Ge11Si3 (Cm)

The starting structure is that of Ge (Fd-3m), with 3/14 of the Ge replaced by Si in one ordered arrangement.

Method
r2SCAN: meta-GGA DFT (our DFT code), gave the structure
HSE06: hybrid DFT (our DFT code), at the r2SCAN geometry
PBEsol: plane-wave DFT (our DFT code), relaxed for itself

Computing times, on virtual CPUs of a shared Intel Xeon (Granite Rapids) server
Method | k-points | One run
r2SCAN (our DFT code) | 8×8×3 | 3.5 min on 6 CPUs
r2SCAN (GPAW) | 8×8×3 | not given
PBEsol (our DFT code) | 8×8×3 | 2.2 min on 8 CPUs
r2SCAN+D3(BJ) (our DFT code) | 8×8×3 | 5.3 min on 6 CPUs
HSE06 (our DFT code) | 5×5×2 | 3.3 min on 12 CPUs
One run is the wall time to compute the 14-atom cell from scratch, at fixed geometry with those k-points, plus any analysis of its bands, orbitals and charges, which differs between methods.

The HSE06 k-mesh misses a band edge, which was reached by a step of 0.08 eV along the r2SCAN bands. In r2SCAN, the conduction edge lies off the points of symmetry and was only roughly located, which at times puts the electron mass 10% or more off.

Structure
The crystal is monoclinic (Cm). Its primitive cell in fractional coordinates:
a, b, c = 6.88, 6.88, 11.914 Å; α, β, γ = 95.52°, 95.52°, 33.57°
Si 0.4293 0.4293 0.7156
Si 0.1068 0.1068 0.1765
Si 0.8206 0.8206 0.0366
Ge 0.9977 0.9977 0.0021
Ge 0.5343 0.5343 0.8924
Ge 0.7158 0.7158 0.8598
Ge 0.2531 0.2531 0.751
Ge 0.9639 0.9639 0.6112
Ge 0.1432 0.1432 0.5722
Ge 0.6781 0.6781 0.4629
Ge 0.8582 0.8582 0.4292
Ge 0.393 0.393 0.3197
Ge 0.5725 0.5725 0.281
Ge 0.2833 0.2833 0.14

Properties
Method | Band gap (eV) | Formation energy (eV/atom) | Volume per atom (Å³) | Harmonic-mean electron mass (m_e)
r2SCAN | 0.67 | 0.007 | 22.16 | 0.158
HSE06 | 0.98 | n/a | n/a | n/a
PBEsol | 0.33 | 0.008 | 22.13 | n/a

In r2SCAN the gap is indirect; the valence edge is mainly Ge p. The tight-binding model GFN1-xTB disagrees on the volume per atom, giving 23.83 Å³.

Stability
At 0 K, the machine-learned potential PET-OMAD-S finds no imaginary vibration in a supercell of 56 atoms.